Crystal record: LaPt4AuGa2 (R-3m)

This crystal was derived from LaPt4CuAl2 (R-3m) by replacing Al by Ga, then replacing Cu by Au.

Method
Structure relaxed by r2SCAN in the program VASP. Relaxed separately: PBEsol (VASP), the machine-learned potential PET-OMat-S and vdW-DF2 (VASP).

Computing times, on virtual CPUs of a shared Intel Xeon server
Method | k-points | One run
r2SCAN (VASP) | 9×9×9 | not given
r2SCAN (GPAW) | 9×9×9 | 21 min on 8 CPUs
PBEsol (VASP) | 9×9×9 | not given
vdW-DF2 (VASP) | 9×9×9 | not given
PET-OMat-S | n/a | under 1 s on 1 CPU
One run is the wall time to compute the 8-atom cell from scratch, at fixed geometry with those k-points, plus any analysis of its bands, orbitals and charges, which differs between methods.

vdW-DF2 is the second nonlocal van der Waals functional, made for molecules. The density of states is a broadened average over interpolated bands, and can be 20% or more from the value at the Fermi level itself.

Properties
Property | Method and value
Formation energy (eV/atom) | r2SCAN gives −0.692, PBEsol gives −0.608, PET-OMat-S gives −0.635, vdW-DF2 gives −0.645
Volume per atom (Å³) | r2SCAN gives 18.59, PBEsol gives 18.05, PET-OMat-S gives 18.93, vdW-DF2 gives 21.24
Bulk modulus (GPa) | PET-OMat-S gives 119
Density of states at E_F (states/eV per atom) | r2SCAN gives 0.43, PBEsol gives 0.45, vdW-DF2 gives 0.45

It has no band gap in r2SCAN.

Stability
At 0 K, PET-OMat-S finds no imaginary vibration in a supercell of 32 atoms.

Structure
data_LaPt4AuGa2
_symmetry_space_group_name_H-M 'R-3m'
_symmetry_Int_Tables_number 166
_cell_length_a 4.256
_cell_length_b 4.256
_cell_length_c 28.439
_cell_angle_alpha 90
_cell_angle_beta 90
_cell_angle_gamma 120
loop_
_atom_site_label
_atom_site_fract_x
_atom_site_fract_y
_atom_site_fract_z
Ga1 0 0 0.2429
Au1 0 0 0.5
La1 0 0 0
Pt1 0 0 0.1205
Pt2 0 0 0.4009